Relaxed structures: ZrFe4Au

In ZrFe4Au, every Zr atom was replaced by Sc, Ti, Nb or Hf. Each began in the structure of ZrFe4Au, and the atoms and the lattice relaxed within its symmetry.

ZrFe4Au (F-43m), spin-polarized, relaxed in LDA (VASP):
{"group": "F-43m", "cell": {"a": 6.731}, "sites": [["Au", "4d", 0.25, 0.25, 0.75], ["Fe", "16e", 0.1241, 0.1241, 0.3759], ["Zr", "4a", 0, 0, 0]]}

ZrFe4Au (F-43m), spin-polarized, relaxed in SCAN+rVV10 (VASP):
{"group": "F-43m", "cell": {"a": 6.904}, "sites": [["Au", "4d", 0.25, 0.25, 0.75], ["Fe", "16e", 0.1258, 0.1258, 0.3742], ["Zr", "4a", 0, 0, 0]]}

ZrFe4Au (F-43m), spin-polarized, relaxed in r2SCAN+rVV10 (our DFT code):
{"group": "F-43m", "cell": {"a": 6.949}, "sites": [["Au", "4c", 0.25, 0.25, 0.25], ["Fe", "16e", 0.1259, 0.1259, 0.6259], ["Zr", "4a", 0, 0, 0]]}

ScFe4Au (F-43m), spin-polarized, relaxed in PBEsol (our DFT code):
{"group": "F-43m", "cell": {"a": 6.819}, "sites": [["Au", "4c", 0.25, 0.25, 0.25], ["Fe", "16e", 0.1257, 0.1257, 0.6257], ["Sc", "4a", 0, 0, 0]]}

ScFe4Au (F-43m), spin-polarized, relaxed in r2SCAN+rVV10 (our DFT code):
{"group": "F-43m", "cell": {"a": 6.937}, "sites": [["Au", "4d", 0.25, 0.25, 0.75], ["Fe", "16e", 0.1253, 0.1253, 0.3747], ["Sc", "4a", 0, 0, 0]]}

ScFe4Au (F-43m), spin-polarized, relaxed in HISS (our DFT code):
{"group": "F-43m", "cell": {"a": 7.101}, "sites": [["Au", "4d", 0.25, 0.25, 0.75], ["Fe", "16e", 0.1236, 0.1236, 0.3764], ["Sc", "4a", 0, 0, 0]]}

ScFe4Au (F-43m), spin-polarized, relaxed in HSE06 (our DFT code):
{"group": "F-43m", "cell": {"a": 7.075}, "sites": [["Au", "4c", 0.25, 0.25, 0.25], ["Fe", "16e", 0.1242, 0.1242, 0.6242], ["Sc", "4a", 0, 0, 0]]}

TiFe4Au (F-43m), spin-polarized, relaxed in r2SCAN+rVV10 (our DFT code) (doubtful):
{"group": "F-43m", "cell": {"a": 6.827}, "sites": [["Au", "4c", 0.25, 0.25, 0.25], ["Fe", "16e", 0.1263, 0.1263, 0.6263], ["Ti", "4a", 0, 0, 0]]}

NbFe4Au (F-43m), spin-polarized, relaxed in PBEsol (our DFT code):
{"group": "F-43m", "cell": {"a": 6.705}, "sites": [["Au", "4c", 0.25, 0.25, 0.25], ["Fe", "16e", 0.1244, 0.1244, 0.6244], ["Nb", "4a", 0, 0, 0]]}

NbFe4Au (F-43m), spin-polarized, relaxed in r2SCAN+rVV10 (our DFT code):
{"group": "F-43m", "cell": {"a": 6.844}, "sites": [["Au", "4c", 0.25, 0.25, 0.25], ["Fe", "16e", 0.126, 0.126, 0.626], ["Nb", "4a", 0, 0, 0]]}

NbFe4Au (F-43m), spin-polarized, relaxed in HISS (our DFT code):
{"group": "F-43m", "cell": {"a": 6.98}, "sites": [["Au", "4c", 0.25, 0.25, 0.25], ["Fe", "16e", 0.1263, 0.1263, 0.6263], ["Nb", "4a", 0, 0, 0]]}

NbFe4Au (F-43m), spin-polarized, relaxed in HSE06 (our DFT code):
{"group": "F-43m", "cell": {"a": 6.972}, "sites": [["Au", "4c", 0.25, 0.25, 0.25], ["Fe", "16e", 0.1264, 0.1264, 0.6264], ["Nb", "4a", 0, 0, 0]]}

HfFe4Au (F-43m), spin-polarized, relaxed in PBEsol (our DFT code):
{"group": "F-43m", "cell": {"a": 6.801}, "sites": [["Au", "4d", 0.25, 0.25, 0.75], ["Fe", "16e", 0.125, 0.125, 0.375], ["Hf", "4a", 0, 0, 0]]}

HfFe4Au (F-43m), spin-polarized, relaxed in LDA (VASP):
{"group": "F-43m", "cell": {"a": 6.702}, "sites": [["Au", "4c", 0.25, 0.25, 0.25], ["Fe", "16e", 0.1241, 0.1241, 0.6241], ["Hf", "4a", 0, 0, 0]]}

HfFe4Au (F-43m), spin-polarized, relaxed in SCAN+rVV10 (VASP):
{"group": "F-43m", "cell": {"a": 6.86}, "sites": [["Au", "4c", 0.25, 0.25, 0.25], ["Fe", "16e", 0.126, 0.126, 0.626], ["Hf", "4a", 0, 0, 0]]}

HfFe4Au (F-43m), spin-polarized, relaxed in r2SCAN+rVV10 (our DFT code):
{"group": "F-43m", "cell": {"a": 6.916}, "sites": [["Au", "4d", 0.25, 0.25, 0.75], ["Fe", "16e", 0.1259, 0.1259, 0.3741], ["Hf", "4a", 0, 0, 0]]}

HfFe4Au (F-43m), spin-polarized, relaxed in HISS (our DFT code):
{"group": "F-43m", "cell": {"a": 7.079}, "sites": [["Au", "4d", 0.25, 0.25, 0.75], ["Fe", "16e", 0.124, 0.124, 0.376], ["Hf", "4a", 0, 0, 0]]}

HfFe4Au (F-43m), spin-polarized, relaxed in HSE06 (our DFT code):
{"group": "F-43m", "cell": {"a": 7.053}, "sites": [["Au", "4c", 0.25, 0.25, 0.25], ["Fe", "16e", 0.1249, 0.1249, 0.6249], ["Hf", "4a", 0, 0, 0]]}

NbFe4Au (F-43m), held on the lattice of ZrFe4Au, spin-polarized, relaxed in r2SCAN (our DFT code):
{"group": "F-43m", "cell": {"a": 6.975}, "sites": [["Au", "4d", 0.25, 0.25, 0.75], ["Fe", "16e", 0.1263, 0.1263, 0.3737], ["Nb", "4a", 0, 0, 0]]}

NbFe4Au (F-43m), held on the lattice of ZrFe4Au, spin-polarized, relaxed in PBEsol (our DFT code):
{"group": "F-43m", "cell": {"a": 6.826}, "sites": [["Au", "4d", 0.25, 0.25, 0.75], ["Fe", "16e", 0.1246, 0.1246, 0.3754], ["Nb", "4a", 0, 0, 0]]}

NbFe4Au (F-43m), held on the lattice of ZrFe4Au, spin-polarized, relaxed in r2SCAN+rVV10 (our DFT code):
{"group": "F-43m", "cell": {"a": 6.949}, "sites": [["Au", "4d", 0.25, 0.25, 0.75], ["Fe", "16e", 0.1262, 0.1262, 0.3738], ["Nb", "4a", 0, 0, 0]]}

NbFe4Au (F-43m), held on the lattice of ZrFe4Au, spin-polarized, relaxed in HISS (our DFT code):
{"group": "F-43m", "cell": {"a": 7.101}, "sites": [["Au", "4d", 0.25, 0.25, 0.75], ["Fe", "16e", 0.1264, 0.1264, 0.3736], ["Nb", "4a", 0, 0, 0]]}

NbFe4Au (F-43m), held on the lattice of ZrFe4Au, spin-polarized, relaxed in HSE06 (our DFT code):
{"group": "F-43m", "cell": {"a": 7.075}, "sites": [["Au", "4d", 0.25, 0.25, 0.75], ["Fe", "16e", 0.1265, 0.1265, 0.3735], ["Nb", "4a", 0, 0, 0]]}
